Relaxed structures: Ti3CuAl2

In Ti3CuAl2, one Cu atom in 4 was replaced by Mn, Co or Ni. All runs used one cell of 24 atoms, in which the atoms and the lattice relaxed.

Ti3CuAl2 (P2/m), relaxed in r2SCAN (our DFT code):
{"group": "P2/m", "cell": {"a": 4.853, "b": 5.509, "c": 6.89, "beta": 90.87}, "sites": [["Al", "1a", 0, 0, 0], ["Al", "1b", 0, 0.5, 0], ["Al", "2m", 0.3283, 0, 0.669], ["Cu", "2n", 0.325, 0.5, 0.67], ["Ti", "2j", 0.5, 0.2517, 0], ["Ti", "4o", 0.1725, 0.2538, 0.3364]]}

Ti3CuAl2 (P2/m), relaxed in vdW-DF3-opt2 (Quantum ESPRESSO):
{"group": "P2/m", "cell": {"a": 4.847, "b": 5.482, "c": 6.866, "beta": 90.48}, "sites": [["Al", "1a", 0, 0, 0], ["Al", "1b", 0, 0.5, 0], ["Al", "2m", 0.3285, 0, 0.6688], ["Cu", "2n", 0.326, 0.5, 0.6688], ["Ti", "2j", 0.5, 0.2517, 0], ["Ti", "4o", 0.1725, 0.2538, 0.3364]]}

Ti3CuAl2 (P2/m), relaxed in HSE06 (our DFT code):
{"group": "P2/m", "cell": {"a": 4.87, "b": 5.454, "c": 6.971, "beta": 92.14}, "sites": [["Al", "1a", 0, 0, 0], ["Al", "1b", 0, 0.5, 0], ["Al", "2m", 0.3278, 0, 0.6692], ["Cu", "2n", 0.3222, 0.5, 0.6713], ["Ti", "2j", 0.5, 0.2507, 0], ["Ti", "4o", 0.1726, 0.2521, 0.336]]}

Mn substituting for Cu in Ti3CuAl2 (P2/m), 1 in 4, relaxed in r2SCAN (our DFT code):
24
Lattice="-4.7869 5.5932 -0.1634 -4.7869 -5.5932 -0.1634 -4.7017 0 6.6924" pbc="T T T"
Ti -7.269 1.431 -0.14
Ti -2.482 -1.431 0.024
Cu -8.01 -2.797 1.983
Al -7.981 -0.073 1.993
Mn -7.973 2.797 1.984
Ti -5.524 -4.141 2.097
Ti -5.524 -1.452 2.097
Ti -5.658 1.438 2.141
Ti -5.658 4.155 2.141
Al -3.194 0.073 2.156
Ti -8.582 1.454 4.146
Ti -8.582 4.139 4.146
Al -11.053 0.101 4.235
Ti -8.692 -4.177 4.271
Ti -8.692 -1.416 4.271
Cu -6.285 -2.797 4.431
Al -6.266 -0.101 4.398
Cu -6.258 2.797 4.377
Ti -11.877 -1.401 6.418
Al -9.52 -2.797 6.513
Al -9.513 0.053 6.513
Al -9.514 2.797 6.484
Al -9.513 5.54 6.513
Ti -7.09 1.401 6.582

Mn substituting for Cu in Ti3CuAl2 (P2/m), 1 in 4, relaxed in PBEsol (our DFT code):
24
Lattice="-4.7743 5.5418 -0.1301 -4.7743 -5.5418 -0.1301 -4.7352 0 6.672" pbc="T T T"
Ti -7.255 1.422 -0.079
Ti -2.481 -1.422 0.051
Cu -7.992 -2.771 2.034
Al -7.971 -0.08 2.034
Mn -7.962 2.771 2.028
Ti -5.52 -4.103 2.115
Ti -5.52 -1.439 2.115
Al -3.197 0.08 2.164
Ti -5.659 1.425 2.165
Ti -5.659 4.117 2.165
Ti -8.584 1.444 4.162
Ti -8.584 4.097 4.162
Ti -8.707 -4.14 4.299
Ti -8.707 -1.402 4.299
Al -11.059 0.111 4.274
Cu -6.308 -2.771 4.419
Al -6.285 -0.111 4.404
Cu -6.279 2.771 4.385
Ti -11.888 -1.385 6.442
Al -9.543 -2.771 6.526
Al -9.533 0.057 6.527
Al -9.536 2.771 6.494
Al -9.533 5.485 6.527
Ti -7.114 1.385 6.572

Mn substituting for Cu in Ti3CuAl2 (P2/m), 1 in 4, relaxed in HSE06 (our DFT code):
24
Lattice="-4.7526 5.5957 -0.2818 -4.7526 -5.5957 -0.2818 -4.5011 0 6.6526" pbc="T T T"
Ti -7.196 1.418 -0.344
Ti -2.443 -1.418 -0.062
Cu -7.929 -2.798 1.798
Al -7.89 -0.058 1.809
Mn -7.871 2.798 1.812
Ti -5.444 -4.139 1.992
Ti -5.444 -1.457 1.992
Ti -5.583 1.437 2.027
Ti -5.583 4.158 2.027
Al -3.138 0.058 2.091
Al -10.846 0.07 4.021
Ti -8.424 1.454 3.997
Ti -8.424 4.142 3.997
Ti -8.496 -4.182 4.098
Ti -8.496 -1.413 4.098
Cu -6.11 -2.798 4.343
Al -6.093 -0.07 4.303
Cu -6.072 2.798 4.257
Ti -11.629 -1.408 6.216
Al -9.266 2.798 6.342
Al -9.271 -2.798 6.358
Al -9.278 0.044 6.352
Al -9.278 5.552 6.352
Ti -6.876 1.408 6.498

Co substituting for Cu in Ti3CuAl2 (P2/m), 1 in 4, relaxed in r2SCAN (our DFT code):
24
Lattice="-4.8304 5.5132 -0.1059 -4.8304 -5.5132 -0.1059 -4.8269 0 6.755" pbc="T T T"
Al -4.839 -2.757 -0.1
Ti -7.294 1.408 -0.095
Ti -2.464 -1.408 0.011
Cu -8.1 -2.757 2.087
Al -8.079 -0.032 2.091
Co -8.067 2.757 2.092
Ti -5.635 -4.094 2.179
Ti -5.635 -1.419 2.179
Al -3.249 0.032 2.197
Ti -5.708 1.415 2.197
Ti -5.708 4.098 2.197
Ti -8.758 1.433 4.289
Ti -8.758 4.08 4.289
Ti -8.83 -4.12 4.373
Ti -8.83 -1.394 4.373
Al -11.225 0.063 4.36
Cu -6.408 2.757 4.432
Cu -6.405 -2.757 4.487
Al -6.394 -0.063 4.466
Ti -12.061 -1.381 6.581
Al -9.668 0.034 6.639
Al -9.666 2.757 6.622
Al -9.668 5.479 6.639
Ti -7.231 1.381 6.687

Co substituting for Cu in Ti3CuAl2 (P2/m), 1 in 4, relaxed in PBEsol (our DFT code):
24
Lattice="-4.8082 5.4743 -0.0862 -4.8082 -5.4743 -0.0862 -4.8317 0 6.7232" pbc="T T T"
Al -4.818 -2.737 -0.079
Ti -7.264 1.4 -0.063
Ti -2.456 -1.4 0.023
Cu -8.062 -2.737 2.113
Al -8.048 -0.035 2.11
Co -8.032 2.737 2.114
Ti -5.615 -4.065 2.184
Ti -5.615 -1.409 2.184
Al -3.239 0.035 2.196
Ti -5.691 1.406 2.204
Ti -5.691 4.069 2.204
Ti -8.734 1.423 4.289
Ti -8.734 4.051 4.289
Ti -8.811 -4.09 4.376
Ti -8.811 -1.385 4.376
Al -11.195 0.066 4.369
Cu -6.402 2.737 4.419
Cu -6.397 -2.737 4.464
Al -6.386 -0.066 4.455
Ti -12.032 -1.371 6.577
Al -9.651 0.034 6.627
Al -9.65 2.737 6.61
Al -9.651 5.44 6.627
Ti -7.224 1.371 6.663

Co substituting for Cu in Ti3CuAl2 (P2/m), 1 in 4, relaxed in vdW-DF3-opt2 (Quantum ESPRESSO):
24
Lattice="-4.825 5.4892 -0.0876 -4.825 -5.4892 -0.0876 -4.8469 0 6.7464" pbc="T T T"
Al -4.835 -2.745 -0.08
Ti -7.289 1.403 -0.065
Ti -2.464 -1.403 0.023
Cu -8.094 -2.745 2.116
Al -8.076 -0.034 2.114
Co -8.063 2.745 2.118
Ti -5.635 -4.077 2.191
Ti -5.635 -1.412 2.191
Al -3.251 0.034 2.202
Ti -5.71 1.408 2.21
Ti -5.71 4.081 2.21
Ti -8.764 1.426 4.302
Ti -8.764 4.063 4.302
Ti -8.84 -4.102 4.39
Ti -8.84 -1.387 4.39
Al -11.232 0.066 4.383
Cu -6.42 2.745 4.436
Cu -6.417 -2.745 4.484
Al -6.407 -0.066 4.471
Ti -12.073 -1.373 6.598
Al -9.683 0.035 6.648
Al -9.681 2.745 6.632
Al -9.683 5.454 6.648
Ti -7.248 1.373 6.686

Co substituting for Cu in Ti3CuAl2 (P2/m), 1 in 4, relaxed in HSE06 (our DFT code):
24
Lattice="-4.8399 5.4653 -0.1519 -4.8399 -5.4653 -0.1519 -4.7726 0 6.7727" pbc="T T T"
Ti -7.311 1.395 -0.16
Al -4.85 -2.733 -0.145
Ti -2.471 -1.395 -0.008
Cu -8.106 -2.733 2.03
Al -8.079 -0.025 2.032
Co -8.073 2.733 2.039
Ti -5.629 -4.062 2.151
Ti -5.629 -1.404 2.151
Al -3.239 0.025 2.184
Ti -5.703 1.401 2.157
Ti -5.703 4.064 2.157
Ti -8.722 1.423 4.239
Ti -8.722 4.042 4.239
Ti -8.799 -4.094 4.336
Ti -8.799 -1.371 4.336
Al -11.193 0.06 4.303
Cu -6.371 2.733 4.405
Cu -6.37 -2.733 4.486
Al -6.353 -0.06 4.455
Ti -12.024 -1.364 6.531
Al -9.626 0.035 6.607
Al -9.621 2.733 6.587
Al -9.626 5.43 6.607
Ti -7.184 1.364 6.683

Ni substituting for Cu in Ti3CuAl2 (P2/m), 1 in 4, relaxed in r2SCAN (our DFT code):
24
Lattice="-4.8429 5.5016 -0.0921 -4.8429 -5.5016 -0.0921 -4.8594 0 6.7829" pbc="T T T"
Al -4.834 -2.751 -0.071
Ti -7.277 1.395 -0.116
Ti -2.434 -1.395 -0.024
Cu -8.121 -2.751 2.115
Al -8.106 0.004 2.119
Ni -8.12 2.751 2.114
Ti -5.679 -4.099 2.206
Ti -5.679 -1.402 2.206
Al -3.263 -0.004 2.211
Ti -5.703 1.405 2.208
Ti -5.703 4.096 2.208
Ti -8.866 -4.109 4.401
Ti -8.866 -1.393 4.401
Al -11.279 0.025 4.392
Ti -8.834 1.414 4.364
Ti -8.834 4.088 4.364
Cu -6.435 -2.751 4.495
Al -6.437 -0.025 4.484
Cu -6.444 2.751 4.462
Ti -12.113 -1.381 6.64
Al -9.702 0.014 6.686
Ti -7.27 1.381 6.733
Al -9.7 2.751 6.684
Al -9.702 5.487 6.686

Ni substituting for Cu in Ti3CuAl2 (P2/m), 1 in 4, relaxed in PBEsol (our DFT code):
24
Lattice="-4.822 5.4576 -0.0731 -4.822 -5.4576 -0.0731 -4.8645 0 6.7532" pbc="T T T"
Al -4.815 -2.729 -0.053
Ti -7.248 1.384 -0.087
Ti -2.426 -1.384 -0.014
Cu -8.086 -2.729 2.142
Al -8.077 0.003 2.137
Ni -8.081 2.729 2.141
Ti -5.662 -4.065 2.213
Ti -5.662 -1.393 2.213
Al -3.255 -0.003 2.21
Ti -5.686 1.396 2.214
Ti -5.686 4.062 2.214
Ti -8.845 -4.074 4.402
Ti -8.845 -1.383 4.402
Al -11.25 0.024 4.402
Ti -8.814 1.404 4.366
Cu -6.441 2.729 4.445
Ti -8.814 4.054 4.366
Cu -6.43 -2.729 4.475
Al -6.428 -0.024 4.475
Ti -12.089 -1.37 6.64
Al -9.688 0.014 6.675
Ti -7.267 1.37 6.713
Al -9.686 2.729 6.672
Al -9.688 5.444 6.675

Ni substituting for Cu in Ti3CuAl2 (P2/m), 1 in 4, relaxed in vdW-DF3-opt2 (Quantum ESPRESSO):
24
Lattice="-4.8368 5.4725 -0.0744 -4.8368 -5.4725 -0.0744 -4.8778 0 6.7737" pbc="T T T"
Al -4.829 -2.736 -0.055
Ti -7.27 1.387 -0.089
Ti -2.433 -1.387 -0.014
Cu -8.113 -2.736 2.144
Al -8.102 0.002 2.141
Ni -8.109 2.736 2.143
Ti -5.678 -4.078 2.217
Ti -5.678 -1.395 2.217
Al -3.265 -0.002 2.216
Ti -5.703 1.398 2.22
Ti -5.703 4.074 2.22
Ti -8.872 -4.087 4.415
Ti -8.872 -1.386 4.415
Al -11.283 0.025 4.414
Ti -8.839 1.406 4.379
Ti -8.839 4.066 4.379
Cu -6.446 -2.736 4.491
Al -6.446 -0.025 4.488
Cu -6.456 2.736 4.461
Ti -12.124 -1.373 6.658
Al -9.716 0.015 6.694
Ti -7.287 1.373 6.732
Al -9.714 2.736 6.692
Al -9.716 5.458 6.694

Ni substituting for Cu in Ti3CuAl2 (P2/m), 1 in 4, relaxed in HSE06 (our DFT code):
24
Lattice="-4.8568 5.445 -0.1456 -4.8568 -5.445 -0.1456 -4.7988 0 6.8059" pbc="T T T"
Ti -7.29 1.379 -0.199
Al -4.842 -2.723 -0.116
Ti -2.433 -1.379 -0.054
Cu -8.129 -2.723 2.044
Ni -8.183 2.723 2.016
Al -8.107 0.025 2.051
Ti -5.676 -4.068 2.173
Ti -5.676 -1.377 2.173
Al -3.251 -0.025 2.197
Ti -5.686 1.384 2.166
Ti -5.686 4.061 2.166
Al -11.257 0.018 4.321
Ti -8.81 1.394 4.321
Ti -8.81 4.051 4.321
Ti -8.839 -4.077 4.354
Ti -8.839 -1.368 4.354
Cu -6.394 -2.723 4.483
Al -6.4 -0.018 4.467
Cu -6.388 2.723 4.463
Ti -12.075 -1.36 6.587
Al -9.653 0.011 6.654
Ti -7.218 1.36 6.733
Al -9.65 2.723 6.656
Al -9.653 5.434 6.654
